Orthorhombic MgRuGa from first principles

The starting structure is a calculated one from the Alexandria database (agm002097861).

How was it computed?
The geometry is from r2SCAN (our DFT code, 500 eV cutoff) under symmetry constraints. Single-point runs followed with the hybrid HSE06 (our DFT code). Values from PBEsol (our DFT code) and the machine-learned potential PET-MAD-S 1.6 follow a separate relaxation.

Computing times, on virtual CPUs of a shared AMD EPYC server
Method | k-points | One run
r2SCAN (our DFT code) | 12×9×12 | 2.3 min on 1 CPU
r2SCAN (VASP) | 12×9×12 | not given
PBEsol (our DFT code) | 12×9×12 | 79 s on 1 CPU
mBEEF (VASP) | 12×9×12 | not given
r2SCAN+SOC (our DFT code) | 12×9×12 | 2.6 min on 2 CPUs
HISS (our DFT code) | 11×9×11 | 2.3 min on 12 CPUs
HSE06 (our DFT code) | 11×9×11 | 2 min on 12 CPUs
PET-MAD-S 1.6 | n/a | under 1 s on 1 CPU
One run is the wall time to compute the 6-atom cell from scratch, at fixed geometry with those k-points, plus any analysis of its bands, orbitals and charges, which differs between methods.

HSE06 tends to make a metal's bands too wide and its moments too large, so a GGA is often nearer to measurement. The density of states is a broadened average over interpolated bands, and can be 20% or more from the value at the Fermi level itself.

Where are the atoms?
The crystal is orthorhombic (Amm2). Its primitive cell in extended XYZ format, in Å:
6
Lattice="0 -3.2231 0 4.1882 0 0 0 1.6115 6.5658" pbc="T T T"
Mg 0 -1.612 6.559
Mg 2.094 -1.612 4.085
Ga 0 0 4.339
Ga 2.094 0 1.696
Ru 0 -1.612 2.266
Ru 2.094 0 6.227

What is known of its stability?
At 0 K, PBEsol finds no imaginary vibration at the zone centre.

What does the calculation predict?
Property | Method and value
Formation energy (eV/atom) | r2SCAN gives −0.262, PBEsol gives −0.217, PET-MAD-S 1.6 gives −0.265
Volume per atom (Å³) | r2SCAN gives 14.77, PBEsol gives 14.63, PET-MAD-S 1.6 gives 14.74
Bulk modulus (GPa) | PBEsol gives 134, PET-MAD-S 1.6 gives 121
Density of states at E_F (states/eV per atom) | r2SCAN gives 0.34, HSE06 gives 0.26, PBEsol gives 0.38
Shear modulus (GPa) | PBEsol gives 69, PET-MAD-S 1.6 gives 70
Debye temperature from elasticity (K) | PBEsol gives 414, PET-MAD-S 1.6 gives 417
Highest phonon at Γ (cm⁻¹) | PBEsol gives 365, PET-MAD-S 1.6 gives 358

It has no band gap in r2SCAN, and the states at the Fermi level are mainly Ru d. It has none in HISS or HSE06 either.